Relaxed structures: Hf2ZrSe3Te3

Sheets with different numbers of layers were taken from layered Hf2ZrSe3Te3, stacked as in the bulk. Each sheet stands free in vacuum, and its atoms and in-plane lattice relaxed.

Hf2ZrSe3Te3 (Cm), relaxed in PBE+D3(BJ) (VASP):
{"group": "Cm", "cell": {"a": 14.425, "b": 3.8, "c": 9.229, "beta": 107.21}, "sites": [["Hf", "2a", 0.0025, 0, 0.9907], ["Hf", "2a", 0.1659, 0.5, 0.3256], ["Se", "2a", 0.0317, 0.5, 0.8091], ["Se", "2a", 0.192, 0, 0.1397], ["Se", "2a", 0.3097, 0.5, 0.8624], ["Te", "2a", 0.1302, 0, 0.5396], ["Te", "2a", 0.3716, 0.5, 0.4605], ["Te", "2a", 0.4595, 0, 0.1971], ["Zr", "2a", 0.337, 0, 0.6754]]}

A sheet of Hf2ZrSe3Te3 (Cm), 1 layer, relaxed in PBE+D3(BJ) (VASP):
9
Lattice="10.1183 -0.0008 0 -0.7205 3.7506 0 0 0 16.6132" pbc="T T F"
Te 5.01 2.907 6.427
Se 8.756 1.682 6.722
Se 2.147 0.412 6.797
Zr 6.571 1.262 8.258
Hf 2.848 2.492 8.288
Hf 9.355 3.742 8.278
Se 7.225 3.332 9.821
Te 4.387 0.843 10.109
Te 0.69 2.077 10.16

A sheet of Hf2ZrSe3Te3 (Cm), 2 layers, relaxed in PBE+D3(BJ) (VASP):
18
Lattice="10.0932 0.0002 0 -0.7183 3.7393 0 0 0 23.0425" pbc="T T F"
Te 5.005 2.9 6.421
Se 8.702 1.672 6.679
Se 2.139 0.411 6.759
Hf 9.322 3.729 8.231
Zr 6.553 1.259 8.27
Hf 2.834 2.483 8.263
Se 7.218 3.325 9.833
Te 4.364 0.838 10.09
Te 0.664 2.066 10.101
Te 2.168 0.417 12.937
Se 5.142 2.926 13.148
Se 8.668 1.665 13.213
Hf 6.48 1.245 14.694
Hf 9.355 3.736 14.733
Zr 2.991 2.513 14.752
Se 4.388 0.843 16.302
Te 0.787 2.09 16.573
Te 7.203 3.322 16.59
